TaVIr2Si2 (P21/m)

This crystal was modelled from TaNbIr2Si2 (P21/m; itself made from TaIrSi by substitution) by replacing Nb by V.

We optimised the atoms and lattice with plane-wave r2SCAN in VASP, keeping the symmetry. We then ran PBE (GPAW) on the result. For comparison we relaxed it with PBEsol (VASP) and the machine-learned potential PET-OMat-S.

Computing times, on virtual CPUs of a shared server
Method | k-points | One run
r2SCAN (VASP) | 5×9×5 | not given
r2SCAN (GPAW) | 5×9×5 | 10 min on 8 CPUs
PBEsol (VASP) | 5×9×5 | not given
PBE (GPAW) | 5×9×5 | 5.3 min on 8 CPUs
LAK (VASP) | 5×9×5 | not given
PET-OMat-S | n/a | under 1 s on 1 CPU
One run is the wall time to compute the 12-atom cell from scratch, at fixed geometry with those k-points, plus any analysis of its bands, orbitals and charges, which differs between methods.

The density of states is a broadened average over interpolated bands, and can be 20% or more from the value at the Fermi level itself.

The crystal is monoclinic (P21/m). Its primitive cell in POSCAR format:
TaVIr2Si2
1.0
-0.0251 0 -6.3038
0 -3.757 0
-7.2033 0 -0.0161
Si V Ta Ir
4 2 2 4
Direct
0.2443 0.25 0.8803
0.7239 0.25 0.6302
0.7557 0.75 0.1197
0.2761 0.75 0.3698
0.5244 0.75 0.8295
0.4756 0.25 0.1705
0.9753 0.25 0.3276
0.0247 0.75 0.6724
0.8524 0.25 0.9369
0.3516 0.25 0.5656
0.6484 0.75 0.4344
0.1476 0.75 0.0631

Property | r2SCAN | PBEsol | PET-OMat-S | PBE
Formation energy (eV/atom) | −0.792 | −0.774 | −0.737 | n/a
Volume per atom (Å³) | 14.22 | 14.07 | 14.47 | n/a
Bulk modulus (GPa) | n/a | n/a | 232 | n/a
Density of states within 0.4 eV of E_F (states/eV per atom) | 0.51 | 0.60 | n/a | 0.59

It has no band gap in r2SCAN, and the states at the Fermi level are mainly V d and Ir d.

At 0 K, PET-OMat-S finds no imaginary vibration in a supercell of 48 atoms.